Relaxed structures: SbVSe4

In a sheet of SbVSe4, a fraction x of the Se atoms was replaced by Te. Every composition used one cell of 6 atoms with 4 of these sites, and the atoms and the in-plane lattice relaxed.

A sheet of SbVTeSe3, spin-polarized, relaxed in PBEsol (VASP):
6
Lattice="0 3.4972 0 -6.8639 0 0 0 0 16.152" pbc="T T F"
Se -1.994 0 6.451
Se -5.75 1.749 6.654
V -0.05 0 7.965
Sb -3.338 1.749 8.039
Se -1.054 1.749 9.487
Te -4.973 0 9.86

A sheet of SbVTe2Se2, spin-polarized, relaxed in PBEsol (VASP):
6
Lattice="0 3.5307 0 -6.9634 0 0 0 0 16.2199" pbc="T T F"
Te -1.972 0 6.277
Se -5.849 1.765 6.722
V 0 0 8.11
Sb -3.482 1.765 8.11
Se -1.114 1.765 9.498
Te -4.992 0 9.942

A sheet of SbVTe3Se, spin-polarized, relaxed in PBEsol (VASP):
6
Lattice="0 3.6253 0 -7.1277 0 0 0 0 16.2879" pbc="T T F"
Te -1.947 0 6.407
Te -6.044 1.813 6.575
Sb -3.573 1.813 8.101
V -0.058 0 8.319
Se -1.15 1.813 9.555
Te -5.048 0 9.907

A sheet of SbVTe4, spin-polarized, relaxed in PBEsol (VASP):
6
Lattice="0 3.666 0 -7.2427 0 0 0 0 16.3558" pbc="T T F"
Te -2.044 0 6.47
Te -6.092 1.833 6.559
V 0 0 8.178
Sb -3.621 1.833 8.178
Te -1.151 1.833 9.797
Te -5.198 0 9.886
